Relaxed structures: RuC4O4

In RuC4O4, one O atom in 16 (site 1 of 2) was replaced by P or Se. All runs used one cell of 36 atoms, in which the atoms and the lattice relaxed.

P substituting for O (site 1 of 2) in RuC4O4 (Ibam), 1 in 16, relaxed in r2SCAN+rVV10:
36
Lattice="3.0947 6.8155 2.8392 -3.9834 7.3157 -2.8975 -7.0865 0.4444 5.7404" pbc="T T T"
O -1.273 5.706 -0.162
C -2.263 6.269 -0.084
C -5.614 8.22 -0.093
C -0.668 1.777 0.016
O -1.228 2.772 0.019
C -4.903 5.554 0.016
Ru -3.935 7.239 -0.032
C -2.915 8.885 -0.021
O -2.277 9.829 -0.016
O -2.609 1.488 2.777
O -3.118 4.435 2.846
P 0.055 5.367 2.849
C -3.442 5.528 2.845
C 1.474 6.054 2.846
C -5.886 6.642 2.844
Ru -4.088 7.355 2.842
Ru -10.873 7.807 2.841
C -9.099 8.571 2.818
O -8.041 9.017 2.793
C -4.798 9.164 2.811
O -5.224 10.222 2.788
O -5.844 3.28 2.859
O -6.938 6.2 2.851
C -2.288 8.097 2.88
O -1.255 8.577 2.911
O -2.347 11.367 2.937
O -5.232 13.254 2.937
O -5.339 4.506 5.619
O -6.707 11.738 5.627
C -4.855 5.536 5.68
Ru -4.01 7.292 5.715
C -3.202 9.048 5.703
C -7.091 12.813 5.65
C -2.268 6.447 5.763
C -5.759 8.133 5.786
O -6.776 8.646 5.819

P substituting for O (site 1 of 2) in RuC4O4 (Ibam), 1 in 16, relaxed in rVV10:
36
Lattice="3.1284 6.8604 2.9648 -3.9668 7.2797 -2.889 -7.1157 0.4727 5.8814" pbc="T T T"
C -0.708 1.783 0.001
O -1.275 2.787 -0.003
O -1.219 5.688 -0.048
C -2.223 6.25 0.008
Ru -3.916 7.231 0.041
C -5.615 8.221 -0.029
C -2.884 8.896 0.037
O -2.242 9.851 0.033
C -4.897 5.528 0.094
O -2.641 1.523 2.827
O -8.048 9.037 2.949
C -4.805 9.202 2.931
O -5.241 10.266 2.899
O -5.833 3.315 2.964
O -3.086 4.428 3.024
P 0.054 5.365 2.992
C -3.42 5.529 3.005
C 1.477 6.069 2.977
O -6.958 6.2 2.995
C -5.897 6.648 2.984
Ru -4.08 7.374 2.978
Ru -10.905 7.791 2.989
C -2.261 8.127 3.006
C -9.113 8.58 2.968
O -1.216 8.609 3.028
O -2.314 11.378 3.136
O -5.17 13.245 3.126
O -5.352 4.541 5.834
C -4.854 5.576 5.888
Ru -3.989 7.346 5.915
C -3.165 9.12 5.916
O -6.654 11.75 5.925
C -7.059 12.829 5.939
C -2.23 6.484 5.958
C -5.757 8.2 5.968
O -6.787 8.712 5.99
